Relaxed structures: FeIr2Rh

In FeIr2Rh, every Ir atom was replaced by Co, Ru, Pd or Pt. Each began in the structure of FeIr2Rh, and the atoms and the lattice relaxed within its symmetry.

FeIr2Rh (I-4m2), spin-polarized, relaxed in LDA (our DFT code):
{"group": "I-4m2", "cell": {"a": 3.718, "c": 7.457}, "sites": [["Fe", "2a", 0, 0, 0], ["Ir", "2b", 0, 0, 0.5], ["Ir", "2c", 0, 0.5, 0.25], ["Rh", "2d", 0, 0.5, 0.75]]}

FeCo2Rh (I-4m2), spin-polarized, relaxed in LDA (our DFT code) (doubtful):
{"group": "I-4m2", "cell": {"a": 3.51, "c": 6.992}, "sites": [["Co", "2b", 0, 0, 0.5], ["Co", "2c", 0, 0.5, 0.25], ["Fe", "2a", 0, 0, 0], ["Rh", "2d", 0, 0.5, 0.75]]}

FeRu2Rh (I-4m2), spin-polarized, not the ground state, relaxed in LDA (our DFT code) (doubtful):
{"group": "I-4m2", "cell": {"a": 3.674, "c": 7.323}, "sites": [["Fe", "2a", 0, 0, 0], ["Rh", "2d", 0, 0.5, 0.75], ["Ru", "2b", 0, 0, 0.5], ["Ru", "2c", 0, 0.5, 0.25]]}

FeRu2Rh (I-4m2), spin-polarized, not the ground state, relaxed in r2SCAN (our DFT code):
{"group": "I-4m2", "cell": {"a": 3.753, "c": 7.549}, "sites": [["Fe", "2a", 0, 0, 0], ["Rh", "2d", 0, 0.5, 0.75], ["Ru", "2b", 0, 0, 0.5], ["Ru", "2c", 0, 0.5, 0.25]]}

FePd2Rh (I-4m2), spin-polarized, relaxed in LDA (our DFT code):
{"group": "I-4m2", "cell": {"a": 3.779, "c": 7.442}, "sites": [["Fe", "2a", 0, 0, 0], ["Pd", "2b", 0, 0, 0.5], ["Pd", "2c", 0, 0.5, 0.25], ["Rh", "2d", 0, 0.5, 0.75]]}

FePd2Rh (I-4m2), spin-polarized, relaxed in r2SCAN (our DFT code) (doubtful):
{"group": "I-4m2", "cell": {"a": 3.874, "c": 7.537}, "sites": [["Fe", "2a", 0, 0, 0], ["Pd", "2b", 0, 0, 0.5], ["Pd", "2c", 0, 0.5, 0.25], ["Rh", "2d", 0, 0.5, 0.75]]}

FePt2Rh (I-4m2), spin-polarized, relaxed in LDA (our DFT code):
{"group": "I-4m2", "cell": {"a": 3.795, "c": 7.526}, "sites": [["Fe", "2a", 0, 0, 0], ["Pt", "2b", 0, 0, 0.5], ["Pt", "2c", 0, 0.5, 0.25], ["Rh", "2d", 0, 0.5, 0.75]]}

FePt2Rh (I-4m2), spin-polarized, relaxed in r2SCAN (our DFT code) (doubtful):
{"group": "I-4m2", "cell": {"a": 3.865, "c": 7.669}, "sites": [["Fe", "2a", 0, 0, 0], ["Pt", "2b", 0, 0, 0.5], ["Pt", "2c", 0, 0.5, 0.25], ["Rh", "2d", 0, 0.5, 0.75]]}

FeCo2Rh (I-4m2), held on the lattice of FeIr2Rh, spin-polarized, relaxed in PBEsol (VASP):
{"group": "I-4m2", "cell": {"a": 3.758, "c": 7.515}, "sites": [["Co", "2b", 0, 0, 0.5], ["Co", "2c", 0, 0.5, 0.25], ["Fe", "2a", 0, 0, 0], ["Rh", "2d", 0, 0.5, 0.75]]}

FeCo2Rh (I-4m2), held on the lattice of FeIr2Rh, spin-polarized, relaxed in LDA (our DFT code):
{"group": "I-4m2", "cell": {"a": 3.718, "c": 7.457}, "sites": [["Co", "2b", 0, 0, 0.5], ["Co", "2c", 0, 0.5, 0.25], ["Fe", "2a", 0, 0, 0], ["Rh", "2d", 0, 0.5, 0.75]]}

FeCo2Rh (I-4m2), held on the lattice of FeIr2Rh, spin-polarized, relaxed in r2SCAN (our DFT code):
{"group": "I-4m2", "cell": {"a": 3.801, "c": 7.567}, "sites": [["Co", "2b", 0, 0, 0.5], ["Co", "2c", 0, 0.5, 0.25], ["Fe", "2a", 0, 0, 0], ["Rh", "2d", 0, 0.5, 0.75]]}
